Relaxed structures: RbLiBr2

Films of RbLiBr2 with (100) faces were cut to different thicknesses. Each has the bulk's composition, and bare surfaces. Indices refer to the conventional cell of the ordered crystal (Immm). The in-plane lattice was held at the bulk's, and all atoms relaxed.

RbLiBr2 (Immm), relaxed in HSE06:
{"group": "Immm", "cell": {"a": 4.328, "b": 7.591, "c": 15.64}, "sites": [["Br", "4g", 0, 0.256, 0], ["Br", "4j", 0, 0.5, 0.3087], ["Li", "4i", 0, 0, 0.1012], ["Rb", "4i", 0, 0, 0.3646]]}

RbLiBr2 (Immm), relaxed in r2SCAN+D3(BJ):
{"group": "Immm", "cell": {"a": 4.259, "b": 7.439, "c": 15.464}, "sites": [["Br", "4g", 0, 0.2571, 0], ["Br", "4j", 0, 0.5, 0.3069], ["Li", "4i", 0, 0, 0.1025], ["Rb", "4i", 0, 0, 0.3653]]}

The (100) surface of RbLiBr2 (Immm), 4.3 Å film, relaxed in HSE06:
16
Lattice="15.6404 0 0 0 7.5909 0 0 0 15.1318" pbc="T T F"
Br 0 1.924 5.41
Br 0 5.667 5.41
Li 1.462 0 5.502
Li 14.178 0 5.502
Br 3.771 0 5.965
Br 11.87 0 5.965
Rb 2.827 3.795 6.083
Rb 12.813 3.795 6.083
Rb 4.993 0 9.049
Rb 10.647 0 9.049
Br 4.05 3.795 9.167
Br 11.591 3.795 9.167
Li 6.358 3.795 9.63
Li 9.282 3.795 9.63
Br 7.82 1.872 9.722
Br 7.82 5.719 9.722

The (100) surface of RbLiBr2 (Immm), 4.3 Å film, relaxed in PBEsol:
16
Lattice="15.4174 0 0 0 7.4394 0 0 0 15.1318" pbc="T T F"
Br 0 1.919 5.404
Br 0 5.52 5.404
Li 1.451 0 5.497
Li 13.966 0 5.497
Br 3.75 0 5.982
Br 11.667 0 5.982
Rb 2.804 3.72 6.091
Rb 12.613 3.72 6.091
Rb 4.904 0 9.041
Rb 10.513 0 9.041
Br 3.959 3.72 9.15
Br 11.459 3.72 9.15
Li 6.257 3.72 9.635
Li 9.16 3.72 9.635
Br 7.709 1.801 9.727
Br 7.709 5.639 9.727

The (100) surface of RbLiBr2 (Immm), 4.3 Å film, relaxed in r2SCAN:
16
Lattice="15.5808 0 0 0 7.5259 0 0 0 15.1318" pbc="T T F"
Br 0 1.924 5.404
Br 0 5.602 5.404
Li 1.462 0 5.496
Li 14.119 0 5.496
Br 3.771 0 5.975
Br 11.81 0 5.975
Rb 2.845 3.763 6.051
Rb 12.736 3.763 6.051
Rb 4.945 0 9.081
Rb 10.635 0 9.081
Br 4.019 3.763 9.157
Br 11.561 3.763 9.157
Li 6.329 3.763 9.636
Li 9.252 3.763 9.636
Br 7.79 1.839 9.728
Br 7.79 5.687 9.728

The (100) surface of RbLiBr2 (Immm), 4.3 Å film, relaxed in r2SCAN+D3(BJ):
16
Lattice="15.4643 0 0 0 7.4385 0 0 0 15.1318" pbc="T T F"
Br 0 1.913 5.419
Br 0 5.526 5.419
Li 1.461 0 5.507
Li 14.004 0 5.507
Br 3.773 0 5.969
Br 11.692 0 5.969
Rb 2.865 3.719 6.032
Rb 12.6 3.719 6.032
Rb 4.867 0 9.099
Rb 10.597 0 9.099
Br 3.959 3.719 9.163
Br 11.505 3.719 9.163
Li 6.271 3.719 9.625
Li 9.193 3.719 9.625
Br 7.732 1.807 9.712
Br 7.732 5.632 9.712

The (100) surface of RbLiBr2 (Immm), 6.4 Å film, relaxed in HSE06:
24
Lattice="15.6404 0 0 0 7.5909 0 0 0 17.2636" pbc="T T F"
Br 2.882 0 6.504
Br 12.758 0 6.504
Br 7.82 1.879 6.491
Rb 2.192 3.795 6.504
Rb 13.449 3.795 6.504
Br 7.82 5.712 6.491
Li 6.455 3.795 6.866
Li 9.185 3.795 6.866
Li 1.625 0 8.632
Rb 5.616 0 8.632
Rb 10.024 0 8.632
Li 14.015 0 8.632
Br 0 2.01 8.632
Br 4.738 3.795 8.632
Br 10.903 3.795 8.632
Br 0 5.581 8.632
Li 6.455 3.795 10.397
Li 9.185 3.795 10.397
Br 2.882 0 10.759
Br 12.758 0 10.759
Br 7.82 1.879 10.773
Rb 2.192 3.795 10.76
Rb 13.449 3.795 10.76
Br 7.82 5.712 10.773

The (100) surface of RbLiBr2 (Immm), 6.4 Å film, relaxed in PBEsol:
24
Lattice="15.4174 0 0 0 7.4394 0 0 0 17.2636" pbc="T T F"
Br 2.85 0 6.513
Br 12.568 0 6.513
Br 7.709 1.806 6.53
Rb 2.147 3.72 6.527
Rb 13.271 3.72 6.527
Br 7.709 5.634 6.53
Li 6.346 3.72 6.881
Li 9.071 3.72 6.881
Li 1.612 0 8.632
Rb 5.535 0 8.632
Rb 9.882 0 8.632
Li 13.806 0 8.632
Br 0 1.982 8.632
Br 4.63 3.72 8.632
Br 10.787 3.72 8.632
Br 0 5.457 8.632
Li 6.346 3.72 10.382
Li 9.071 3.72 10.382
Br 7.709 1.806 10.734
Rb 2.147 3.72 10.736
Rb 13.271 3.72 10.736
Br 7.709 5.634 10.734
Br 2.85 0 10.75
Br 12.568 0 10.75

The (100) surface of RbLiBr2 (Immm), 6.4 Å film, relaxed in r2SCAN:
24
Lattice="15.5808 0 0 0 7.5259 0 0 0 17.2636" pbc="T T F"
Br 2.885 0 6.501
Br 12.696 0 6.501
Br 7.79 1.845 6.507
Rb 2.172 3.763 6.497
Rb 13.409 3.763 6.497
Br 7.79 5.681 6.507
Li 6.415 3.763 6.862
Li 9.166 3.763 6.862
Li 1.629 0 8.632
Rb 5.609 0 8.632
Rb 9.972 0 8.632
Li 13.951 0 8.632
Br 0 1.99 8.632
Br 4.699 3.763 8.632
Br 10.882 3.763 8.632
Br 0 5.536 8.632
Li 6.415 3.763 10.402
Li 9.166 3.763 10.402
Br 2.885 0 10.763
Br 12.696 0 10.763
Br 7.79 1.845 10.756
Rb 2.172 3.763 10.766
Rb 13.409 3.763 10.766
Br 7.79 5.681 10.756

The (100) surface of RbLiBr2 (Immm), 6.4 Å film, relaxed in r2SCAN+D3(BJ):
24
Lattice="15.4643 0 0 0 7.4385 0 0 0 17.2636" pbc="T T F"
Br 2.871 0 6.496
Br 12.593 0 6.496
Br 7.732 1.811 6.503
Rb 2.154 3.719 6.485
Rb 13.311 3.719 6.485
Br 7.732 5.628 6.503
Li 6.357 3.719 6.862
Li 9.107 3.719 6.862
Li 1.627 0 8.632
Rb 5.571 0 8.632
Rb 9.894 0 8.632
Li 13.838 0 8.632
Br 0 1.966 8.632
Br 4.652 3.719 8.632
Br 10.812 3.719 8.632
Br 0 5.473 8.632
Li 6.357 3.719 10.402
Li 9.107 3.719 10.402
Br 2.871 0 10.768
Br 12.593 0 10.768
Br 7.732 1.811 10.761
Rb 2.154 3.719 10.779
Rb 13.311 3.719 10.779
Br 7.732 5.628 10.761

The (100) surface of RbLiBr2 (Immm), 8.5 Å film, relaxed in HSE06:
32
Lattice="15.6404 0 0 0 7.5909 0 0 0 19.3954" pbc="T T F"
Br 2.907 0 6.418
Br 12.733 0 6.418
Br 7.82 1.907 6.416
Br 7.82 5.684 6.416
Rb 2.244 3.795 6.615
Rb 13.397 3.795 6.615
Li 6.46 3.795 7.001
Li 9.18 3.795 7.001
Rb 5.677 0 8.316
Rb 9.963 0 8.316
Li 1.572 0 8.447
Li 14.068 0 8.447
Br 0 1.97 8.588
Br 0 5.621 8.588
Br 4.787 3.795 8.745
Br 10.854 3.795 8.745
Br 3.033 0 10.651
Br 12.607 0 10.651
Br 7.82 1.825 10.808
Br 7.82 5.766 10.808
Li 6.248 3.795 10.948
Li 9.392 3.795 10.948
Rb 2.143 3.795 11.079
Rb 13.497 3.795 11.079
Li 1.36 0 12.394
Li 14.28 0 12.394
Rb 5.577 0 12.781
Rb 10.064 0 12.781
Br 0 1.888 12.98
Br 4.913 3.795 12.977
Br 10.727 3.795 12.977
Br 0 5.703 12.98

The (100) surface of RbLiBr2 (Immm), 8.5 Å film, relaxed in PBEsol:
32
Lattice="15.4174 0 0 0 7.4394 0 0 0 19.3954" pbc="T T F"
Br 7.709 1.836 6.445
Br 7.709 5.604 6.445
Br 2.873 0 6.454
Br 12.544 0 6.454
Rb 2.197 3.72 6.66
Rb 13.22 3.72 6.66
Li 6.35 3.72 7.014
Li 9.067 3.72 7.014
Rb 5.602 0 8.351
Rb 9.815 0 8.351
Li 1.563 0 8.486
Li 13.854 0 8.486
Br 0 1.952 8.635
Br 0 5.487 8.635
Br 4.689 3.72 8.763
Br 10.728 3.72 8.763
Br 3.02 0 10.633
Br 12.398 0 10.633
Br 7.709 1.768 10.761
Br 7.709 5.672 10.761
Li 6.145 3.72 10.909
Li 9.272 3.72 10.909
Rb 2.107 3.72 11.045
Rb 13.311 3.72 11.045
Li 1.358 0 12.381
Li 14.059 0 12.381
Rb 5.511 0 12.735
Rb 9.906 0 12.735
Br 0 1.884 12.95
Br 4.835 3.72 12.941
Br 10.582 3.72 12.941
Br 0 5.555 12.95

The (100) surface of RbLiBr2 (Immm), 8.5 Å film, relaxed in r2SCAN:
32
Lattice="15.5808 0 0 0 7.5259 0 0 0 19.3954" pbc="T T F"
Br 2.904 0 6.435
Br 12.677 0 6.435
Br 7.79 1.871 6.427
Br 7.79 5.655 6.427
Rb 2.221 3.763 6.605
Rb 13.36 3.763 6.605
Li 6.421 3.763 6.986
Li 9.16 3.763 6.986
Rb 5.669 0 8.361
Rb 9.912 0 8.361
Li 1.58 0 8.478
Li 14 0 8.478
Br 0 1.96 8.619
Br 0 5.566 8.619
Br 4.749 3.763 8.743
Br 10.832 3.763 8.743
Br 3.042 0 10.652
Br 12.539 0 10.652
Br 7.79 1.803 10.777
Br 7.79 5.723 10.777
Li 6.21 3.763 10.918
Li 9.371 3.763 10.918
Rb 2.121 3.763 11.034
Rb 13.46 3.763 11.034
Li 1.369 0 12.409
Li 14.212 0 12.409
Rb 5.569 0 12.79
Rb 10.011 0 12.79
Br 0 1.892 12.969
Br 4.886 3.763 12.96
Br 10.694 3.763 12.96
Br 0 5.634 12.969

The (100) surface of RbLiBr2 (Immm), 8.5 Å film, relaxed in r2SCAN+D3(BJ):
32
Lattice="15.4643 0 0 0 7.4385 0 0 0 19.3954" pbc="T T F"
Br 2.885 0 6.439
Br 12.58 0 6.439
Br 7.732 1.838 6.426
Br 7.732 5.601 6.426
Rb 2.203 3.719 6.597
Rb 13.262 3.719 6.597
Li 6.366 3.719 6.993
Li 9.098 3.719 6.993
Rb 5.63 0 8.381
Rb 9.834 0 8.381
Li 1.578 0 8.489
Li 13.886 0 8.489
Br 0 1.94 8.636
Br 0 5.498 8.636
Br 4.702 3.719 8.748
Br 10.762 3.719 8.748
Br 3.03 0 10.647
Br 12.434 0 10.647
Br 7.732 1.779 10.76
Br 7.732 5.66 10.76
Li 6.154 3.719 10.906
Li 9.31 3.719 10.906
Rb 2.102 3.719 11.014
Rb 13.363 3.719 11.014
Li 1.366 0 12.403
Li 14.098 0 12.403
Rb 5.53 0 12.799
Rb 9.935 0 12.799
Br 0 1.881 12.969
Br 4.848 3.719 12.956
Br 10.617 3.719 12.956
Br 0 5.557 12.969

The (100) surface of RbLiBr2 (Immm), 10.7 Å film, relaxed in HSE06:
40
Lattice="15.6404 0 0 0 7.5909 0 0 0 21.5272" pbc="T T F"
Br 7.82 1.893 6.448
Br 7.82 5.698 6.448
Br 2.937 0 6.464
Br 12.703 0 6.464
Rb 2.262 3.795 6.481
Rb 13.379 3.795 6.481
Li 6.465 3.795 6.968
Li 9.176 3.795 6.968
Rb 5.658 0 8.444
Rb 9.983 0 8.444
Li 1.61 0 8.529
Li 14.031 0 8.529
Br 0 1.977 8.466
Br 0 5.614 8.466
Br 4.75 3.795 8.683
Br 10.89 3.795 8.683
Br 2.926 0 10.764
Br 12.714 0 10.764
Br 7.82 1.862 10.764
Rb 2.015 3.795 10.764
Li 6.26 3.795 10.764
Li 9.381 3.795 10.764
Rb 13.625 3.795 10.764
Br 7.82 5.729 10.764
Br 4.75 3.795 12.844
Br 10.89 3.795 12.844
Li 1.61 0 12.998
Li 14.031 0 12.998
Rb 5.658 0 13.083
Rb 9.983 0 13.083
Br 0 1.977 13.061
Br 0 5.614 13.061
Li 6.465 3.795 14.559
Li 9.176 3.795 14.559
Rb 2.262 3.795 15.046
Rb 13.379 3.795 15.046
Br 2.937 0 15.063
Br 12.703 0 15.063
Br 7.82 1.893 15.079
Br 7.82 5.698 15.079

The (100) surface of RbLiBr2 (Immm), 10.7 Å film, relaxed in PBEsol:
40
Lattice="15.4174 0 0 0 7.4394 0 0 0 21.5272" pbc="T T F"
Br 2.909 0 6.506
Br 12.509 0 6.506
Br 7.709 1.82 6.509
Rb 2.221 3.72 6.539
Rb 13.197 3.72 6.539
Br 7.709 5.619 6.509
Li 6.355 3.72 7.007
Li 9.062 3.72 7.007
Rb 5.58 0 8.493
Rb 9.837 0 8.493
Br 0 1.953 8.503
Br 0 5.486 8.503
Li 1.601 0 8.566
Li 13.816 0 8.566
Br 4.651 3.72 8.721
Br 10.767 3.72 8.721
Br 2.913 0 10.764
Br 12.505 0 10.764
Br 7.709 1.797 10.764
Rb 1.976 3.72 10.764
Li 6.16 3.72 10.764
Li 9.257 3.72 10.764
Rb 13.441 3.72 10.764
Br 7.709 5.642 10.764
Br 4.651 3.72 12.806
Br 10.767 3.72 12.806
Li 1.601 0 12.961
Rb 5.58 0 13.034
Rb 9.837 0 13.034
Li 13.816 0 12.961
Br 0 1.953 13.024
Br 0 5.486 13.024
Li 6.355 3.72 14.52
Li 9.062 3.72 14.52
Br 2.909 0 15.021
Br 12.509 0 15.021
Br 7.709 1.82 15.018
Rb 2.221 3.72 14.988
Rb 13.197 3.72 14.988
Br 7.709 5.619 15.018

The (100) surface of RbLiBr2 (Immm), 10.7 Å film, relaxed in r2SCAN:
40
Lattice="15.5808 0 0 0 7.5259 0 0 0 21.5272" pbc="T T F"
Br 2.941 0 6.473
Br 12.64 0 6.473
Br 7.79 1.857 6.474
Rb 2.243 3.763 6.485
Rb 13.338 3.763 6.485
Br 7.79 5.669 6.474
Li 6.426 3.763 6.968
Li 9.155 3.763 6.968
Li 1.617 0 8.544
Rb 5.648 0 8.481
Rb 9.933 0 8.481
Li 13.964 0 8.544
Br 0 1.961 8.488
Br 0 5.565 8.488
Br 4.714 3.763 8.696
Br 10.866 3.763 8.696
Br 2.942 0 10.764
Br 12.638 0 10.764
Br 7.79 1.834 10.764
Rb 1.999 3.763 10.764
Li 6.223 3.763 10.764
Li 9.358 3.763 10.764
Rb 13.582 3.763 10.764
Br 7.79 5.692 10.764
Br 4.714 3.763 12.831
Br 10.866 3.763 12.831
Li 1.617 0 12.983
Rb 5.648 0 13.046
Rb 9.933 0 13.046
Li 13.964 0 12.983
Br 0 1.961 13.04
Br 0 5.565 13.04
Li 6.426 3.763 14.559
Li 9.155 3.763 14.559
Rb 2.243 3.763 15.042
Rb 13.338 3.763 15.042
Br 2.941 0 15.055
Br 12.64 0 15.055
Br 7.79 1.857 15.053
Br 7.79 5.669 15.053

The (100) surface of RbLiBr2 (Immm), 10.7 Å film, relaxed in r2SCAN+D3(BJ):
40
Lattice="15.4643 0 0 0 7.4385 0 0 0 21.5272" pbc="T T F"
Br 2.926 0 6.482
Br 12.538 0 6.482
Br 7.732 1.823 6.487
Rb 2.227 3.719 6.487
Rb 13.237 3.719 6.487
Br 7.732 5.615 6.487
Li 6.369 3.719 6.985
Li 9.095 3.719 6.985
Rb 5.606 0 8.506
Rb 9.858 0 8.506
Br 0 1.938 8.504
Br 0 5.5 8.504
Li 1.614 0 8.558
Li 13.85 0 8.558
Br 4.669 3.719 8.711
Br 10.796 3.719 8.711
Br 2.931 0 10.764
Br 12.533 0 10.764
Br 7.732 1.807 10.764
Rb 1.98 3.719 10.764
Li 6.167 3.719 10.764
Li 9.297 3.719 10.764
Rb 13.485 3.719 10.764
Br 7.732 5.631 10.764
Br 4.669 3.719 12.816
Br 10.796 3.719 12.816
Li 1.614 0 12.97
Rb 5.606 0 13.021
Rb 9.858 0 13.021
Li 13.85 0 12.97
Br 0 1.938 13.023
Br 0 5.5 13.023
Li 6.369 3.719 14.542
Li 9.095 3.719 14.542
Br 2.926 0 15.046
Br 12.538 0 15.046
Br 7.732 1.823 15.04
Rb 2.227 3.719 15.04
Rb 13.237 3.719 15.04
Br 7.732 5.615 15.04
